Computed properties of Pt2NiAg2Cu7 (Pmmm)

The starting structure is that of PtCu3 (Pm-3m), with 1/3 of the Pt replaced by Ni and 2/9 of the Cu replaced by Ag in one ordered arrangement.

How was it computed?
The geometry is from PBEsol (VASP, 500 eV cutoff) under symmetry constraints. Values from the machine-learned potential SevenNet-0 follow a separate relaxation.

Computing times, on virtual CPUs of a shared server
Method | k-points | One run
PBEsol (VASP) | 9×8×3 | 3.3 min on 8 CPUs
r2SCAN (VASP) | 9×8×3 | 6.6 min on 16 CPUs
SevenNet-0 | n/a | under 1 s on 1 CPU
One run is the wall time to compute the 12-atom cell from scratch, at fixed geometry with those k-points, plus any analysis of its bands, orbitals and charges, which differs between methods.

The density of states is a broadened average over interpolated bands, and can be 20% or more from the value at the Fermi level itself. The orbitals' densities at the program's own Fermi level add up to more than the PBEsol density of states. Two such values in three are over 10% too low, and some by half. The properties listed below are for a state with no moment on Ni.

What does the calculation predict?
Method | Formation energy (eV/atom) | Volume per atom (Å³) | Bulk modulus (GPa) | Density of states within 0.4 eV of E_F (states/eV per atom)
PBEsol | −0.010 | 12.80 | n/a | 0.47
SevenNet-0 | −0.012 | 13.33 | 145 | n/a

It has no band gap in PBEsol. The force field EAM disagrees on the bulk modulus, giving 107 GPa.

What is known of its stability?
At 0 K, SevenNet-0 finds a vibration that is very soft or unstable.

Where are the atoms?
The crystal is orthorhombic (Pmmm). Its primitive cell in POSCAR format:
Pt2NiAg2Cu7
1.0
-3.6136 0 0
0 -3.794 0
0 0 11.203
Ni Cu Ag Pt
1 7 2 2
Direct
0 0 0.5
0 0.5 0.6641
0.5 0 0.6605
0.5 0.5 0.8222
0 0.5 0.3359
0.5 0 0.3395
0.5 0 0
0.5 0.5 0.1778
0.5 0.5 0.5
0 0.5 0
0 0 0.8235
0 0 0.1765